Crystal record: B4AlNP4 (R3m)

B4AlNP4 was derived from Ga4AlNP4 (R3m; itself made from GaP by substitution) by replacing Ga by B.

The geometry is from r2SCAN (VASP, 520 eV cutoff) under symmetry constraints. Single-point runs followed with the hybrid PBEsol0 (VASP). Values from PBEsol (VASP) and the machine-learned potential PET-OMat-S follow a separate relaxation.

Computing times, on virtual CPUs of a shared Intel Xeon server
Method | k-points | One run
r2SCAN (VASP) | 9×9×9 | 3.7 min on 1 CPU
PBEsol (VASP) | 9×9×9 | 96 s on 1 CPU
r2SCAN+rVV10 (VASP) | 9×9×9 | 6 min on 1 CPU
PBEsol0 (VASP) | 5×5×5 | 4.2 min on 12 CPUs
PET-OMat-S | n/a | under 1 s on 1 CPU
One run is the wall time to compute the 10-atom cell from scratch, at fixed geometry with those k-points, plus any analysis of its bands, orbitals and charges, which differs between methods.

The formation energy's elemental references include orthorhombic P.

The crystal is trigonal (R3m). Its primitive cell in fractional coordinates:
a, b, c = 3.188, 3.188, 13.278 Å; α, β, γ = 90°, 96.9°, 120°
N 0.513 0.7565 0.2695
Al 0.8173 0.4086 0.2259
P 0.8962 0.9481 0.8443
P 0.0968 0.5484 0.6452
P 0.2976 0.1488 0.4464
P 0.696 0.348 0.0441
B 0.9957 0.9978 0.9935
B 0.1962 0.5981 0.7944
B 0.3968 0.1984 0.5953
B 0.5943 0.7972 0.3915

Al has 3 N at 1.93 and 1 P at 2.39 Å.

At 0 K, PET-OMat-S finds no imaginary vibration in a supercell of 40 atoms.

Property | r2SCAN | PBEsol0 | PBEsol | PET-OMat-S
Band gap (eV) | 1.38 | 2.53 | 0.96 | n/a
Formation energy (eV/atom) | −0.654 | n/a | −0.586 | −0.564
Volume per atom (Å³) | 11.58 | n/a | 11.52 | 11.71
Bulk modulus (GPa) | n/a | n/a | n/a | 155
Harmonic-mean electron mass (m_e) | 0.362 | n/a | 0.387 | n/a
Harmonic-mean hole mass (m_e) | 0.40 | n/a | 0.42 | n/a

In r2SCAN the gap is indirect; the valence edge is mainly P p and B p.